Relaxed structures: ScVO4

In ScVO4, one V atom in 8 was replaced by Ca, As or Re. All runs used one cell of 48 atoms, in which the atoms and the lattice relaxed.

ScVO4 (I41/amd), relaxed in HSE03:
{"group": "I4_1/amd", "origin": 2, "cell": {"a": 6.777, "c": 6.1}, "sites": [["O", "16h", 0, 0.0581, 0.1978], ["Sc", "4a", 0, 0.25, 0.875], ["V", "4b", 0, 0.25, 0.375]]}

Ca substituting for V in ScVO4 (I41/amd), 1 in 8, spin-polarized, relaxed in PBEsol:
48
Lattice="6.8179 0.0983 -6.2118 0.0827 6.8404 -6.2287 0.0183 6.7447 6.1259" pbc="T T T"
O 6.802 8.154 -10.655
O 5.729 6.935 -8.115
Sc 3.796 6.896 -7.921
V 6.836 3.58 -7.78
O 3.398 4.835 -7.357
O 6.769 4.841 -6.663
O 6.834 9.142 -6.655
Sc 6.724 7.002 -6.343
V 3.427 3.536 -6.228
O 4.595 6.861 -5.832
O 1.871 6.997 -5.412
O 4.741 10.086 -5.158
O 4.735 3.558 -5.129
O 6.608 12.083 -5.058
Sc 6.827 3.395 -4.749
Sc 6.84 10.095 -4.711
V 3.376 6.903 -4.65
O 6.794 8.067 -4.322
O 3.706 12.342 -3.661
O 3.467 1.391 -3.587
O 3.305 5.598 -3.518
O 3.511 8.171 -3.53
Ca 0.604 6.289 -3.216
Sc 3.481 10.275 -3.185
Sc 3.425 3.46 -3.134
O 1.411 9.978 -2.795
O 5.561 10.295 -2.773
O 5.498 3.379 -2.736
O 1.299 3.694 -2.724
O 5.645 6.908 -2.057
Sc 3.614 6.87 -1.657
V 0.108 10.184 -1.717
O 1.608 6.946 -1.386
O 3.34 2.13 -1.19
O 3.55 8.982 -1.181
O 3.545 4.74 -1.134
O 0.296 11.672 -0.891
O 0.08 2.142 -0.541
Sc 6.688 6.903 -0.154
V 3.403 3.41 -0.062
O 4.592 6.929 0.251
O 1.93 6.664 0.67
O 2.082 3.465 1.03
O 2.145 10.175 1.019
V 3.413 6.808 1.488
O 0.033 5.29 2.132
V 0.143 6.699 3.045
O 1.494 6.824 4.045

As substituting for V in ScVO4 (I41/amd), 1 in 8, relaxed in HSE06:
{"group": "I-42m", "cell": {"a": 9.572, "c": 12.2}, "sites": [["As", "2b", 0, 0, 0.5], ["O", "8i", 0.0932, 0.0932, 0.5906], ["O", "8i", 0.0963, 0.0963, 0.0882], ["O", "8i", 0.1539, 0.1539, 0.7858], ["O", "8i", 0.1545, 0.1545, 0.2856], ["O", "16j", 0.0959, 0.4039, 0.1613], ["O", "16j", 0.1535, 0.345, 0.4634], ["Sc", "4c", 0, 0.5, 0], ["Sc", "4e", 0, 0, 0.2489], ["Sc", "8i", 0.2487, 0.2487, 0.6228], ["V", "2a", 0, 0, 0], ["V", "4d", 0, 0.5, 0.25], ["V", "8i", 0.2499, 0.2499, 0.374]]}

As substituting for V in ScVO4 (I41/amd), 1 in 8, relaxed in PBEsol:
{"group": "I-42m", "cell": {"a": 9.564, "c": 12.157}, "sites": [["As", "2b", 0, 0, 0.5], ["O", "8i", 0.0937, 0.0937, 0.5923], ["O", "8i", 0.0971, 0.0971, 0.0889], ["O", "8i", 0.1532, 0.1532, 0.785], ["O", "8i", 0.1538, 0.1538, 0.2843], ["O", "16j", 0.0964, 0.4029, 0.1604], ["O", "16j", 0.1525, 0.3455, 0.4643], ["Sc", "4c", 0, 0.5, 0], ["Sc", "4e", 0, 0, 0.2485], ["Sc", "8i", 0.2488, 0.2488, 0.6227], ["V", "2a", 0, 0, 0], ["V", "4d", 0, 0.5, 0.25], ["V", "8i", 0.2498, 0.2498, 0.374]]}

As substituting for V in ScVO4 (I41/amd), 1 in 8, relaxed in r2SCAN:
{"group": "I-42m", "cell": {"a": 9.578, "c": 12.237}, "sites": [["As", "2b", 0, 0, 0.5], ["O", "8i", 0.0935, 0.0935, 0.5906], ["O", "8i", 0.0969, 0.0969, 0.0886], ["O", "8i", 0.1534, 0.1534, 0.7852], ["O", "8i", 0.154, 0.154, 0.285], ["O", "16j", 0.0963, 0.4033, 0.1608], ["O", "16j", 0.153, 0.3455, 0.4637], ["Sc", "4c", 0, 0.5, 0], ["Sc", "4e", 0, 0, 0.249], ["Sc", "8i", 0.2487, 0.2487, 0.6226], ["V", "2a", 0, 0, 0], ["V", "4d", 0, 0.5, 0.25], ["V", "8i", 0.2499, 0.2499, 0.3739]]}

As substituting for V in ScVO4 (I41/amd), 1 in 8, relaxed in HSE03:
{"group": "I-42m", "cell": {"a": 9.575, "c": 12.205}, "sites": [["As", "2b", 0, 0, 0.5], ["O", "8i", 0.0932, 0.0932, 0.5906], ["O", "8i", 0.0963, 0.0963, 0.0882], ["O", "8i", 0.1539, 0.1539, 0.7858], ["O", "8i", 0.1545, 0.1545, 0.2855], ["O", "16j", 0.0959, 0.4039, 0.1612], ["O", "16j", 0.1535, 0.345, 0.4634], ["Sc", "4c", 0, 0.5, 0], ["Sc", "4e", 0, 0, 0.2489], ["Sc", "8i", 0.2488, 0.2488, 0.6228], ["V", "2a", 0, 0, 0], ["V", "4d", 0, 0.5, 0.25], ["V", "8i", 0.2499, 0.2499, 0.374]]}

Re substituting for V in ScVO4 (I41/amd), 1 in 8, spin-polarized, relaxed in HSE06:
{"group": "I-42m", "cell": {"a": 9.586, "c": 12.315}, "sites": [["O", "8i", 0.0962, 0.0962, 0.0873], ["O", "8i", 0.0966, 0.0966, 0.6023], ["O", "8i", 0.1534, 0.1534, 0.7939], ["O", "8i", 0.1553, 0.1553, 0.2845], ["O", "16j", 0.0944, 0.4026, 0.1621], ["O", "16j", 0.1504, 0.3423, 0.465], ["Re", "2b", 0, 0, 0.5], ["Sc", "4c", 0, 0.5, 0], ["Sc", "4e", 0, 0, 0.2454], ["Sc", "8i", 0.2488, 0.2488, 0.1277], ["V", "2a", 0, 0, 0], ["V", "4d", 0, 0.5, 0.25], ["V", "8i", 0.2485, 0.2485, 0.3768]]}

Re substituting for V in ScVO4 (I41/amd), 1 in 8, spin-polarized, relaxed in PBEsol:
{"group": "I-42m", "cell": {"a": 9.577, "c": 12.268}, "sites": [["O", "8i", 0.0967, 0.0967, 0.0885], ["O", "8i", 0.097, 0.097, 0.6015], ["O", "8i", 0.1533, 0.1533, 0.7918], ["O", "8i", 0.1535, 0.1535, 0.2841], ["O", "16j", 0.0951, 0.4016, 0.1611], ["O", "16j", 0.1499, 0.3431, 0.4659], ["Re", "2b", 0, 0, 0.5], ["Sc", "4c", 0, 0.5, 0], ["Sc", "4e", 0, 0, 0.2438], ["Sc", "8i", 0.2483, 0.2483, 0.1273], ["V", "2a", 0, 0, 0], ["V", "4d", 0, 0.5, 0.25], ["V", "8i", 0.2481, 0.2481, 0.3766]]}

Re substituting for V in ScVO4 (I41/amd), 1 in 8, spin-polarized, relaxed in r2SCAN:
{"group": "I-42m", "cell": {"a": 9.592, "c": 12.35}, "sites": [["O", "8i", 0.0966, 0.0966, 0.0878], ["O", "8i", 0.0968, 0.0968, 0.6021], ["O", "8i", 0.1532, 0.1532, 0.7929], ["O", "8i", 0.1544, 0.1544, 0.2842], ["O", "16j", 0.0948, 0.402, 0.1616], ["O", "16j", 0.1499, 0.3427, 0.4654], ["Re", "2b", 0, 0, 0.5], ["Sc", "4c", 0, 0.5, 0], ["Sc", "4e", 0, 0, 0.2449], ["Sc", "8i", 0.2488, 0.2488, 0.1275], ["V", "2a", 0, 0, 0], ["V", "4d", 0, 0.5, 0.25], ["V", "8i", 0.2483, 0.2483, 0.3767]]}

Re substituting for V in ScVO4 (I41/amd), 1 in 8, spin-polarized, relaxed in HSE03:
{"group": "I-42m", "cell": {"a": 9.588, "c": 12.325}, "sites": [["O", "8i", 0.0962, 0.0962, 0.0873], ["O", "8i", 0.0967, 0.0967, 0.6021], ["O", "8i", 0.1535, 0.1535, 0.7939], ["O", "8i", 0.1551, 0.1551, 0.2847], ["O", "16j", 0.0944, 0.4025, 0.1621], ["O", "16j", 0.1504, 0.3424, 0.465], ["Re", "2b", 0, 0, 0.5], ["Sc", "4c", 0, 0.5, 0], ["Sc", "4e", 0, 0, 0.2452], ["Sc", "8i", 0.2488, 0.2488, 0.1277], ["V", "2a", 0, 0, 0], ["V", "4d", 0, 0.5, 0.25], ["V", "8i", 0.2484, 0.2484, 0.3768]]}
